Relaxed structures: Pd5AgSe

In Pd5AgSe, every Pd atom was replaced by Ni, Cu or Pt. Each began in the structure of Pd5AgSe, and the atoms and the lattice relaxed within its symmetry.

Pd5AgSe (P4/mmm), relaxed in r2SCAN (our DFT code):
{"group": "P4/mmm", "cell": {"a": 4.001, "c": 7.082}, "sites": [["Ag", "1c", 0.5, 0.5, 0], ["Pd", "1a", 0, 0, 0], ["Pd", "4i", 0, 0.5, 0.2823], ["Se", "1b", 0, 0, 0.5]]}

Pd5AgSe (P4/mmm), relaxed in PBEsol (our DFT code):
{"group": "P4/mmm", "cell": {"a": 3.969, "c": 6.988}, "sites": [["Ag", "1c", 0.5, 0.5, 0], ["Pd", "1a", 0, 0, 0], ["Pd", "4i", 0, 0.5, 0.2831], ["Se", "1b", 0, 0, 0.5]]}

Pd5AgSe (P4/mmm), relaxed in SG4 (VASP):
{"group": "P4/mmm", "cell": {"a": 3.971, "c": 6.968}, "sites": [["Ag", "1c", 0.5, 0.5, 0], ["Pd", "1a", 0, 0, 0], ["Pd", "4i", 0, 0.5, 0.2835], ["Se", "1b", 0, 0, 0.5]]}

Pd5AgSe (P4/mmm), relaxed in r2SCAN+rVV10 (our DFT code):
{"group": "P4/mmm", "cell": {"a": 3.982, "c": 7.044}, "sites": [["Ag", "1c", 0.5, 0.5, 0], ["Pd", "1a", 0, 0, 0], ["Pd", "4i", 0, 0.5, 0.2822], ["Se", "1b", 0, 0, 0.5]]}

Pd5AgSe (P4/mmm), relaxed in HSE06 (our DFT code):
{"group": "P4/mmm", "cell": {"a": 4.002, "c": 7.05}, "sites": [["Ag", "1c", 0.5, 0.5, 0], ["Pd", "1a", 0, 0, 0], ["Pd", "4i", 0, 0.5, 0.2873], ["Se", "1b", 0, 0, 0.5]]}

Pd5AgSe (P4/mmm), relaxed in HISS (our DFT code):
{"group": "P4/mmm", "cell": {"a": 4.0, "c": 7.039}, "sites": [["Ag", "1c", 0.5, 0.5, 0], ["Pd", "1a", 0, 0, 0], ["Pd", "4i", 0, 0.5, 0.2887], ["Se", "1b", 0, 0, 0.5]]}

Ni5AgSe (P4/mmm), relaxed in PBEsol (our DFT code):
{"group": "P4/mmm", "cell": {"a": 3.652, "c": 6.534}, "sites": [["Ag", "1c", 0.5, 0.5, 0], ["Ni", "1a", 0, 0, 0], ["Ni", "4i", 0, 0.5, 0.2813], ["Se", "1b", 0, 0, 0.5]]}

Ni5AgSe (P4/mmm), relaxed in SG4 (VASP):
{"group": "P4/mmm", "cell": {"a": 3.659, "c": 6.523}, "sites": [["Ag", "1c", 0.5, 0.5, 0], ["Ni", "1a", 0, 0, 0], ["Ni", "4i", 0, 0.5, 0.2815], ["Se", "1b", 0, 0, 0.5]]}

Ni5AgSe (P4/mmm), relaxed in r2SCAN+rVV10 (our DFT code):
{"group": "P4/mmm", "cell": {"a": 3.636, "c": 6.626}, "sites": [["Ag", "1c", 0.5, 0.5, 0], ["Ni", "1a", 0, 0, 0], ["Ni", "4i", 0, 0.5, 0.2789], ["Se", "1b", 0, 0, 0.5]]}

Ni5AgSe (P4/mmm), relaxed in HSE06 (our DFT code):
{"group": "P4/mmm", "cell": {"a": 3.67, "c": 6.572}, "sites": [["Ag", "1c", 0.5, 0.5, 0], ["Ni", "1a", 0, 0, 0], ["Ni", "4i", 0, 0.5, 0.2861], ["Se", "1b", 0, 0, 0.5]]}

Ni5AgSe (P4/mmm), relaxed in HISS (our DFT code):
{"group": "P4/mmm", "cell": {"a": 3.656, "c": 6.548}, "sites": [["Ag", "1c", 0.5, 0.5, 0], ["Ni", "1a", 0, 0, 0], ["Ni", "4i", 0, 0.5, 0.2879], ["Se", "1b", 0, 0, 0.5]]}

Cu5AgSe (P4/mmm), relaxed in PBEsol (our DFT code):
{"group": "P4/mmm", "cell": {"a": 3.691, "c": 7.143}, "sites": [["Ag", "1c", 0.5, 0.5, 0], ["Cu", "1a", 0, 0, 0], ["Cu", "4i", 0, 0.5, 0.2618], ["Se", "1b", 0, 0, 0.5]]}

Cu5AgSe (P4/mmm), relaxed in SG4 (VASP):
{"group": "P4/mmm", "cell": {"a": 3.699, "c": 7.117}, "sites": [["Ag", "1c", 0.5, 0.5, 0], ["Cu", "1a", 0, 0, 0], ["Cu", "4i", 0, 0.5, 0.2628], ["Se", "1b", 0, 0, 0.5]]}

Cu5AgSe (P4/mmm), relaxed in r2SCAN+rVV10 (our DFT code):
{"group": "P4/mmm", "cell": {"a": 3.71, "c": 7.136}, "sites": [["Ag", "1c", 0.5, 0.5, 0], ["Cu", "1a", 0, 0, 0], ["Cu", "4i", 0, 0.5, 0.2611], ["Se", "1b", 0, 0, 0.5]]}

Cu5AgSe (P4/mmm), relaxed in HSE06 (our DFT code):
{"group": "P4/mmm", "cell": {"a": 3.832, "c": 7.064}, "sites": [["Ag", "1c", 0.5, 0.5, 0], ["Cu", "1a", 0, 0, 0], ["Cu", "4i", 0, 0.5, 0.2648], ["Se", "1b", 0, 0, 0.5]]}

Cu5AgSe (P4/mmm), relaxed in HISS (our DFT code):
{"group": "P4/mmm", "cell": {"a": 3.835, "c": 7.041}, "sites": [["Ag", "1c", 0.5, 0.5, 0], ["Cu", "1a", 0, 0, 0], ["Cu", "4i", 0, 0.5, 0.2662], ["Se", "1b", 0, 0, 0.5]]}

Pt5AgSe (P4/mmm), relaxed in PBEsol (our DFT code):
{"group": "P4/mmm", "cell": {"a": 3.906, "c": 7.423}, "sites": [["Ag", "1c", 0.5, 0.5, 0], ["Pt", "1a", 0, 0, 0], ["Pt", "4i", 0, 0.5, 0.2726], ["Se", "1b", 0, 0, 0.5]]}

Pt5AgSe (P4/mmm), relaxed in SG4 (VASP):
{"group": "P4/mmm", "cell": {"a": 3.906, "c": 7.38}, "sites": [["Ag", "1c", 0.5, 0.5, 0], ["Pt", "1a", 0, 0, 0], ["Pt", "4i", 0, 0.5, 0.2735], ["Se", "1b", 0, 0, 0.5]]}

Pt5AgSe (P4/mmm), relaxed in r2SCAN+rVV10 (our DFT code):
{"group": "P4/mmm", "cell": {"a": 3.913, "c": 7.448}, "sites": [["Ag", "1c", 0.5, 0.5, 0], ["Pt", "1a", 0, 0, 0], ["Pt", "4i", 0, 0.5, 0.2728], ["Se", "1b", 0, 0, 0.5]]}

Pt5AgSe (P4/mmm), relaxed in HSE06 (our DFT code):
{"group": "P4/mmm", "cell": {"a": 3.932, "c": 7.371}, "sites": [["Ag", "1c", 0.5, 0.5, 0], ["Pt", "1a", 0, 0, 0], ["Pt", "4i", 0, 0.5, 0.2782], ["Se", "1b", 0, 0, 0.5]]}

Pt5AgSe (P4/mmm), relaxed in HISS (our DFT code):
{"group": "P4/mmm", "cell": {"a": 3.923, "c": 7.332}, "sites": [["Ag", "1c", 0.5, 0.5, 0], ["Pt", "1a", 0, 0, 0], ["Pt", "4i", 0, 0.5, 0.2795], ["Se", "1b", 0, 0, 0.5]]}

Ni5AgSe (P4/mmm), held on the lattice of Pd5AgSe, relaxed in r2SCAN (our DFT code):
{"group": "P4/mmm", "cell": {"a": 4.001, "c": 7.081}, "sites": [["Ag", "1c", 0.5, 0.5, 0], ["Ni", "1a", 0, 0, 0], ["Ni", "4i", 0, 0.5, 0.2639], ["Se", "1b", 0, 0, 0.5]]}

Ni5AgSe (P4/mmm), held on the lattice of Pd5AgSe, relaxed in PBEsol (our DFT code):
{"group": "P4/mmm", "cell": {"a": 3.969, "c": 6.988}, "sites": [["Ag", "1c", 0.5, 0.5, 0], ["Ni", "1a", 0, 0, 0], ["Ni", "4i", 0, 0.5, 0.2721], ["Se", "1b", 0, 0, 0.5]]}

Ni5AgSe (P4/mmm), held on the lattice of Pd5AgSe, relaxed in SG4 (VASP):
{"group": "P4/mmm", "cell": {"a": 3.971, "c": 6.968}, "sites": [["Ag", "1c", 0.5, 0.5, 0], ["Ni", "1a", 0, 0, 0], ["Ni", "4i", 0, 0.5, 0.2762], ["Se", "1b", 0, 0, 0.5]]}

Ni5AgSe (P4/mmm), held on the lattice of Pd5AgSe, relaxed in r2SCAN+rVV10 (our DFT code):
{"group": "P4/mmm", "cell": {"a": 3.982, "c": 7.044}, "sites": [["Ag", "1c", 0.5, 0.5, 0], ["Ni", "1a", 0, 0, 0], ["Ni", "4i", 0, 0.5, 0.2651], ["Se", "1b", 0, 0, 0.5]]}

Ni5AgSe (P4/mmm), held on the lattice of Pd5AgSe, relaxed in HSE06 (our DFT code):
{"group": "P4/mmm", "cell": {"a": 4.002, "c": 7.05}, "sites": [["Ag", "1c", 0.5, 0.5, 0], ["Ni", "1a", 0, 0, 0], ["Ni", "4i", 0, 0.5, 0.2873], ["Se", "1b", 0, 0, 0.5]]}

Ni5AgSe (P4/mmm), held on the lattice of Pd5AgSe, relaxed in HISS (our DFT code):
{"group": "P4/mmm", "cell": {"a": 4.0, "c": 7.039}, "sites": [["Ag", "1c", 0.5, 0.5, 0], ["Ni", "1a", 0, 0, 0], ["Ni", "4i", 0, 0.5, 0.287], ["Se", "1b", 0, 0, 0.5]]}
